Relaxed structures: Sc2CoGa

Films of Sc2CoGa with (110) faces were cut to different thicknesses. Each has the bulk's composition, and bare surfaces. The in-plane lattice was held at the bulk's, and all atoms relaxed.

The (110) surface of Sc2CoGa (Fm-3m), 4.5 Å film, spin-polarized, not the ground state, relaxed in PBEsol:
8
Lattice="4.5243 0 0 0 6.3984 0 0 0 15.2622" pbc="T T F"
Sc 0 1.663 6.39
Sc 0 4.736 6.39
Ga 2.262 0 6.628
Co 2.262 3.199 7.198
Co 0 0 8.065
Ga 0 3.199 8.634
Sc 2.262 1.536 8.872
Sc 2.262 4.862 8.872

The (110) surface of Sc2CoGa (Fm-3m), 6.8 Å film, spin-polarized, not the ground state, relaxed in PBEsol:
12
Lattice="4.5243 0 0 0 6.3984 0 0 0 17.5243" pbc="T T F"
Ga 2.262 0 6.419
Sc 0 1.651 6.454
Sc 0 4.748 6.454
Co 2.262 3.199 6.875
Co 0 0 8.762
Sc 2.262 1.587 8.762
Ga 0 3.199 8.762
Sc 2.262 4.812 8.762
Co 2.262 3.199 10.649
Ga 2.262 0 11.105
Sc 0 1.651 11.07
Sc 0 4.748 11.07

The (110) surface of Sc2CoGa (Fm-3m), 9.0 Å film, spin-polarized, not the ground state, relaxed in PBEsol:
16
Lattice="4.5243 0 0 0 6.3984 0 0 0 19.7865" pbc="T T F"
Sc 0 1.624 6.313
Sc 0 4.774 6.313
Ga 2.262 0 6.504
Co 2.262 3.199 6.984
Co 0 0 8.217
Ga 0 3.199 8.485
Sc 2.262 1.561 8.803
Sc 2.262 4.838 8.803
Sc 0 1.639 10.984
Sc 0 4.76 10.984
Ga 2.262 0 11.302
Co 2.262 3.199 11.569
Co 0 0 12.803
Ga 0 3.199 13.282
Sc 2.262 1.575 13.473
Sc 2.262 4.824 13.473
